Relaxed structures: NaSbO2

Films of NaSbO2 with (001) faces were cut to different thicknesses. Each has the bulk's composition, and bare surfaces. Indices refer to the conventional cell of the ordered crystal (C2/c). The in-plane lattice was held at the bulk's, and all atoms relaxed.

The (001) surface of NaSbO2 (C2/c), 4.4 Å film, relaxed in r2SCAN (VASP):
8
Lattice="5.3163 0.0178 0 -0.0078 5.3163 0 0 0 15.2358" pbc="T T F"
Sb 1.455 3.034 6.44
Na 4.041 0.04 6.533
O 1.071 4.88 6.596
O 3.473 3.106 6.808
O 1.457 2.604 8.428
O 3.86 0.83 8.64
Na 0.897 0.354 8.703
Sb 3.475 2.676 8.796

The (001) surface of NaSbO2 (C2/c), 4.4 Å film, relaxed in PBEsol (VASP):
8
Lattice="5.2604 -0.0002 0 -0.0256 5.2604 0 0 0 15.2358" pbc="T T F"
Sb 1.408 2.996 6.441
Na 3.954 0.074 6.529
O 1.09 4.874 6.543
O 3.454 3.005 6.782
O 1.406 2.628 8.454
Na 0.931 0.3 8.707
O 3.77 0.76 8.692
Sb 3.452 2.637 8.795

The (001) surface of NaSbO2 (C2/c), 6.6 Å film, relaxed in r2SCAN (VASP):
12
Lattice="5.3163 0.0178 0 -0.0078 5.3163 0 0 0 17.4193" pbc="T T F"
Na 3.606 0.249 6.44
O 3.206 2.608 6.609
Sb 1.265 3.017 6.631
O 1.339 4.915 6.56
Na 1.143 0.29 8.71
O 3.751 0.775 8.739
Sb 3.627 2.786 8.71
O 1.615 2.9 8.68
Sb 3.87 0.425 10.788
O 3.451 2.364 10.81
O 0.451 0.49 10.859
Na 1.09 2.753 10.98

The (001) surface of NaSbO2 (C2/c), 6.6 Å film, relaxed in PBEsol (VASP):
12
Lattice="5.2604 -0.0002 0 -0.0256 5.2604 0 0 0 17.4193" pbc="T T F"
Na 3.598 0.214 6.407
O 1.232 4.881 6.52
O 3.184 2.62 6.594
Sb 1.215 2.971 6.635
Na 1.109 0.262 8.71
O 3.726 0.744 8.725
Sb 3.604 2.769 8.71
O 1.579 2.882 8.694
Sb 3.818 0.381 10.785
O 3.457 2.348 10.826
O 0.468 0.407 10.899
Na 1.05 2.75 11.012

The (001) surface of NaSbO2 (C2/c), 8.7 Å film, relaxed in r2SCAN (VASP):
16
Lattice="5.3163 0.0178 0 -0.0078 5.3163 0 0 0 19.6029" pbc="T T F"
Na 3.808 0.359 6.521
Sb 1.507 3.117 6.544
O 1.527 5.017 6.648
O 3.47 2.807 6.659
O 1.683 2.801 8.588
Na 1.08 0.419 8.729
O 4.106 0.952 8.744
Sb 3.706 2.879 8.779
Sb 3.698 0.37 10.824
O 3.298 2.297 10.859
Na 1.008 2.813 10.874
O 0.404 0.43 11.014
O 3.934 0.442 12.944
O 0.553 3.531 12.955
Sb 0.581 0.114 13.059
Na 3.596 2.89 13.082

The (001) surface of NaSbO2 (C2/c), 8.7 Å film, relaxed in PBEsol (VASP):
16
Lattice="5.2604 -0.0002 0 -0.0256 5.2604 0 0 0 19.6029" pbc="T T F"
Na 3.795 0.303 6.481
Sb 1.451 3.067 6.528
O 3.441 2.821 6.643
O 1.405 4.981 6.563
O 1.632 2.813 8.594
Na 1.073 0.373 8.701
O 4.022 0.905 8.727
Sb 3.671 2.856 8.775
Sb 3.644 0.334 10.828
O 3.293 2.285 10.876
Na 0.982 2.818 10.901
O 0.422 0.378 11.009
O 3.874 0.369 12.96
O 0.624 3.469 13.039
Sb 0.604 0.123 13.074
Na 3.52 2.887 13.122

The (001) surface of NaSbO2 (C2/c), 10.9 Å film, relaxed in r2SCAN (VASP):
20
Lattice="5.3163 0.0178 0 -0.0078 5.3163 0 0 0 21.7864" pbc="T T F"
Na 3.673 0.251 6.537
O 3.308 2.645 6.634
Sb 1.357 3.001 6.599
O 1.413 4.901 6.657
Na 0.99 0.336 8.733
O 1.616 2.731 8.65
Sb 3.644 2.796 8.744
O 3.966 0.853 8.779
O 0.334 0.088 10.921
Sb 3.684 0.37 10.893
O 3.41 2.335 10.865
Na 1.033 3.03 10.893
Sb 0.794 0.324 13.043
O 4.165 0.654 13.007
Na 3.655 2.993 13.054
O 0.731 3.612 13.136
O 2.901 3.419 15.129
Na 3.565 0.358 15.249
Sb 1.002 3.354 15.187
O 0.636 5.304 15.152

The (001) surface of NaSbO2 (C2/c), 10.9 Å film, relaxed in PBEsol (VASP):
20
Lattice="5.2604 -0.0002 0 -0.0256 5.2604 0 0 0 21.7864" pbc="T T F"
Na 3.654 0.223 6.47
O 3.283 2.677 6.603
Sb 1.302 2.971 6.565
O 1.29 4.885 6.56
O 1.561 2.753 8.633
Na 0.991 0.306 8.695
Sb 3.602 2.781 8.73
O 3.872 0.813 8.753
O 0.355 0.106 10.913
Sb 3.633 0.343 10.893
O 3.386 2.324 10.874
Na 0.974 2.957 10.893
O 4.102 0.583 13.033
Sb 0.811 0.324 13.056
Na 3.584 2.961 13.091
O 0.768 3.543 13.153
O 0.708 0.004 15.183
Sb 0.987 3.285 15.222
O 2.901 3.283 15.227
Na 3.513 0.363 15.316
